Relaxed structures: GaAl5N5P

In GaAl5N5P, every Ga atom was replaced by B or In. Each began in the structure of GaAl5N5P, and the atoms and the lattice relaxed within its symmetry.

GaAl5N5P (P3m1), relaxed in PBE (GPAW):
{"group": "P3m1", "cell": {"a": 3.237, "c": 16.076}, "sites": [["Al", "1a", 0, 0, 0.1617], ["Al", "1a", 0, 0, 0.4688], ["Al", "1a", 0, 0, 0.8542], ["Al", "1c", "2/3", "1/3", 0.0081], ["Al", "1c", "2/3", "1/3", 0.3153], ["Ga", "1c", "2/3", "1/3", 0.6953], ["N", "1a", 0, 0, 0.2814], ["N", "1a", 0, 0, 0.9738], ["N", "1c", "2/3", "1/3", 0.1277], ["N", "1c", "2/3", "1/3", 0.4352], ["N", "1c", "2/3", "1/3", 0.821], ["P", "1a", 0, 0, 0.6176]]}

InAl5N5P (P3m1), unstable to distortion according to a learned potential, relaxed in LDA (VASP):
{"group": "P3m1", "cell": {"a": 3.065, "c": 18.17}, "sites": [["Al", "1a", 0, 0, 0.1618], ["Al", "1a", 0, 0, 0.4363], ["Al", "1a", 0, 0, 0.888], ["Al", "1c", "2/3", "1/3", 0.0249], ["Al", "1c", "2/3", "1/3", 0.2987], ["In", "1c", "2/3", "1/3", 0.734], ["N", "1a", 0, 0, 0.266], ["N", "1a", 0, 0, 0.9923], ["N", "1c", "2/3", "1/3", 0.1291], ["N", "1c", "2/3", "1/3", 0.403], ["N", "1c", "2/3", "1/3", 0.8563], ["P", "1a", 0, 0, 0.5697]]}

InAl5N5P (P3m1), unstable to distortion according to a learned potential, relaxed in PBE (GPAW):
{"group": "P3m1", "cell": {"a": 3.112, "c": 18.64}, "sites": [["Al", "1a", 0, 0, 0.1617], ["Al", "1a", 0, 0, 0.4332], ["Al", "1a", 0, 0, 0.8909], ["Al", "1c", "2/3", "1/3", 0.0263], ["Al", "1c", "2/3", "1/3", 0.2972], ["In", "1c", "2/3", "1/3", 0.7382], ["N", "1a", 0, 0, 0.2647], ["N", "1a", 0, 0, 0.994], ["N", "1c", "2/3", "1/3", 0.1293], ["N", "1c", "2/3", "1/3", 0.4002], ["N", "1c", "2/3", "1/3", 0.8596], ["P", "1a", 0, 0, 0.5645]]}

InAl5N5P (P3m1), held on the lattice of GaAl5N5P, relaxed in LDA (VASP):
{"group": "P3m1", "cell": {"a": 3.19, "c": 15.741}, "sites": [["Al", "1a", 0, 0, 0.1589], ["Al", "1a", 0, 0, 0.4486], ["Al", "1a", 0, 0, 0.8695], ["Al", "1c", "2/3", "1/3", 0.0142], ["Al", "1c", "2/3", "1/3", 0.3037], ["In", "1c", "2/3", "1/3", 0.7024], ["N", "1a", 0, 0, 0.2778], ["N", "1a", 0, 0, 0.9883], ["N", "1c", "2/3", "1/3", 0.133], ["N", "1c", "2/3", "1/3", 0.4228], ["N", "1c", "2/3", "1/3", 0.8435], ["P", "1a", 0, 0, 0.5973]]}
